Relaxed structures: SrZn2Sb2

In SrZn2Sb2, a fraction x of the Sb atoms was replaced by As. Every composition used one cell of 15 atoms with 6 of these sites, and the atoms and the lattice relaxed.

SrZn2Sb2 (P-3m1), relaxed in PW91 (SIESTA):
{"group": "P-3m1", "cell": {"a": 4.59, "c": 7.69}, "sites": [["Sb", "2d", "1/3", "2/3", 0.7325], ["Sr", "1a", 0, 0, 0], ["Zn", "2d", "1/3", "2/3", 0.3647]]}

Sr3Zn6Sb5As (P31m), relaxed in PW91 (SIESTA):
{"group": "P31m", "cell": {"a": 7.853, "c": 7.632}, "sites": [["As", "1a", 0, 0, 0.7412], ["Sb", "2b", "1/3", "2/3", 0.7265], ["Sb", "3c", 0, 0.3293, 0.2675], ["Sr", "3c", 0, 0.6707, 0.9942], ["Zn", "1a", 0, 0, 0.394], ["Zn", "2b", "1/3", "2/3", 0.3574], ["Zn", "3c", 0, 0.3145, 0.6374]]}

Sr3Zn6Sb2As4 (C2/m), relaxed in PW91 (SIESTA):
{"group": "C2/m", "cell": {"a": 7.589, "b": 13.126, "c": 7.431, "beta": 90.82}, "sites": [["As", "8j", 0.1611, 0.1681, 0.7339], ["Sb", "4i", 0.1616, 0.5, 0.7275], ["Sr", "2a", 0, 0, 0], ["Sr", "4g", 0, 0.3274, 0], ["Zn", "4i", 0.1923, 0.5, 0.3568], ["Zn", "8j", 0.1631, 0.1742, 0.3788]]}

Sr3Zn6SbAs5 (P31m), relaxed in PW91 (SIESTA):
{"group": "P31m", "cell": {"a": 7.501, "c": 7.354}, "sites": [["As", "2b", "1/3", "2/3", 0.7344], ["As", "3c", 0, 0.6655, 0.2679], ["Sb", "1a", 0, 0, 0.7287], ["Sr", "3c", 0, 0.3396, 0.0055], ["Zn", "1a", 0, 0, 0.3545], ["Zn", "2b", "1/3", "2/3", 0.3769], ["Zn", "3c", 0, 0.6495, 0.6247]]}

SrZn2As2 (P-3m1), relaxed in PW91 (SIESTA):
{"group": "P-3m1", "cell": {"a": 4.277, "c": 7.273}, "sites": [["As", "2d", "1/3", "2/3", 0.7323], ["Sr", "1a", 0, 0, 0], ["Zn", "2d", "1/3", "2/3", 0.3732]]}
